Crystal record: GaAlBi2 (Cm)

This crystal was modelled from GaAlN2 (Cm; itself made from GaN by substitution) by replacing N by Bi.

How was it computed?
PBE: plane-wave DFT, gave the structure
MACE-MPA-0: machine-learned potential, relaxed for itself

Computing times, on virtual CPUs of a shared Intel Xeon (Granite Rapids) server
Method | k-points | One run
PBE | 6×4×6 | 3.3 min on 2 CPUs
r2SCAN | 6×4×6 | 8.2 min on 1 CPU
MACE-MPA-0 | n/a | under 1 s on 1 CPU
One run is the wall time to compute the 12-atom cell from scratch, at fixed geometry with those k-points, plus any analysis of its bands, orbitals and charges, which differs between methods.

What does the calculation predict?
Method | Formation energy (eV/atom) | Volume per atom (Å³) | Bulk modulus (GPa)
PBE | 0.053 | 33.43 | n/a
MACE-MPA-0 | 0.038 | 32.98 | 44

It has no band gap in PBE. The hybrid r2SCANh in a DFT program has no result, as its electronic state failed the program's own checks.

What is known of its stability?
At 0 K, MACE-MPA-0 finds no imaginary vibration in a supercell of 48 atoms. In PBE it is unstable against its elements.

Where are the atoms?
The crystal is monoclinic (Cm). Its primitive cell in POSCAR format:
GaAlBi2
1.0
0 -4.5549 0
0.0006 0 7.4718
-11.787 2.2775 -0.0009
Bi Al Ga
6 3 3
Direct
0.8891 0.8746 0.7782
0.4442 0.3748 0.8884
0.2224 0.8751 0.4447
0.7776 0.3751 0.5552
0.556 0.8743 0.112
0.1107 0.3747 0.2215
0.8889 0.4996 0.7778
0.5555 0.5001 0.1111
0.111 0.0006 0.222
0.4445 0.0003 0.8891
0.2221 0.5003 0.4441
0.7779 0.0005 0.5558